Relaxed structures: Ti2MnFePt2Al2

In Ti2MnFePt2Al2, every Pt atom was replaced by Ni, Cu or Pd. Each began in the structure of Ti2MnFePt2Al2, and the atoms and the lattice relaxed within its symmetry.

Ti2MnFePt2Al2 (P-4m2), spin-polarized, relaxed in LDA (GPAW):
{"group": "P-4m2", "cell": {"a": 4.199, "c": 5.949}, "sites": [["Al", "2g", 0, 0.5, 0.7487], ["Fe", "1c", 0.5, 0.5, 0.5], ["Mn", "1a", 0, 0, 0], ["Pt", "1b", 0.5, 0.5, 0], ["Pt", "1d", 0, 0, 0.5], ["Ti", "2g", 0, 0.5, 0.2499]]}

Ti2MnFePd2Al2 (P-4m2), spin-polarized, relaxed in LDA (GPAW):
{"group": "P-4m2", "cell": {"a": 4.183, "c": 5.937}, "sites": [["Al", "2g", 0, 0.5, 0.7498], ["Fe", "1c", 0.5, 0.5, 0.5], ["Mn", "1a", 0, 0, 0], ["Pd", "1b", 0.5, 0.5, 0], ["Pd", "1d", 0, 0, 0.5], ["Ti", "2g", 0, 0.5, 0.25]]}

Ti2MnFePd2Al2 (P-4m2), spin-polarized, relaxed in mBEEF (VASP):
{"group": "P-4m2", "cell": {"a": 4.251, "c": 5.997}, "sites": [["Al", "2g", 0, 0.5, 0.7502], ["Fe", "1c", 0.5, 0.5, 0.5], ["Mn", "1a", 0, 0, 0], ["Pd", "1b", 0.5, 0.5, 0], ["Pd", "1d", 0, 0, 0.5], ["Ti", "2g", 0, 0.5, 0.2504]]}

Ti2MnFeCu2Al2 (P-4m2), held on the lattice of Ti2MnFePt2Al2, spin-polarized, relaxed in PBEsol (VASP):
{"group": "P-4m2", "cell": {"a": 4.234, "c": 5.995}, "sites": [["Al", "2g", 0, 0.5, 0.7504], ["Cu", "1b", 0.5, 0.5, 0], ["Cu", "1d", 0, 0, 0.5], ["Fe", "1c", 0.5, 0.5, 0.5], ["Mn", "1a", 0, 0, 0], ["Ti", "2g", 0, 0.5, 0.2501]]}
